Relaxed structures: ScInAl2N4

One point defect at a time was put into ScInAl2N4: Sc-on-Al antisite (site 2 of 2); In-on-Sc antisite. The perfect cell has 32 atoms. Its lattice was held, and the atoms relaxed.

A neutral Sc-on-Al antisite (site 2 of 2) in ScInAl2N4 (P3m1), 32-atom cell, relaxed in PBEsol:
{"group": "P3m1", "cell": {"a": 6.616, "c": 10.632}, "sites": [["Al", "1b", "1/3", "2/3", 0.5163], ["Al", "3d", 0.3403, 0.1702, 0.5144], ["Al", "3d", 0.5024, 0.0047, 0.7425], ["In", "1a", 0, 0, 0.2647], ["In", "3d", 0.0022, 0.5011, 0.2594], ["N", "1a", 0, 0, 0.4743], ["N", "1a", 0, 0, 0.9249], ["N", "1b", "1/3", "2/3", 0.1762], ["N", "1b", "1/3", "2/3", 0.6947], ["N", "3d", 0.0017, 0.5009, 0.465], ["N", "3d", 0.3316, 0.1658, 0.1825], ["N", "3d", 0.3547, 0.1774, 0.6904], ["N", "3d", 0.501, 0.002, 0.9188], ["Sc", "1a", 0, 0, 0.7335], ["Sc", "1b", "1/3", "2/3", 0.9795], ["Sc", "3d", 0.3343, 0.1672, 0.9856]]}

A neutral In-on-Sc antisite in ScInAl2N4 (P3m1), 32-atom cell, relaxed in PBEsol:
{"group": "P3m1", "cell": {"a": 6.616, "c": 10.632}, "sites": [["Al", "1a", 0, 0, 0.7413], ["Al", "1b", "1/3", "2/3", 0.5147], ["Al", "3d", 0.0011, 0.5006, 0.7403], ["Al", "3d", 0.333, 0.1665, 0.5158], ["In", "1a", 0, 0, 0.2601], ["In", "1b", "1/3", "2/3", 0.9901], ["In", "3d", 0.5021, 0.0041, 0.2624], ["N", "1a", 0, 0, 0.4667], ["N", "1a", 0, 0, 0.9166], ["N", "1b", "1/3", "2/3", 0.1901], ["N", "1b", "1/3", "2/3", 0.6915], ["N", "3d", 0.3331, 0.1666, 0.6927], ["N", "3d", 0.3333, 0.1667, 0.1795], ["N", "3d", 0.5003, 0.0007, 0.4677], ["N", "3d", 0.5027, 0.0054, 0.9156], ["Sc", "3d", 0.3321, 0.1661, 0.9823]]}
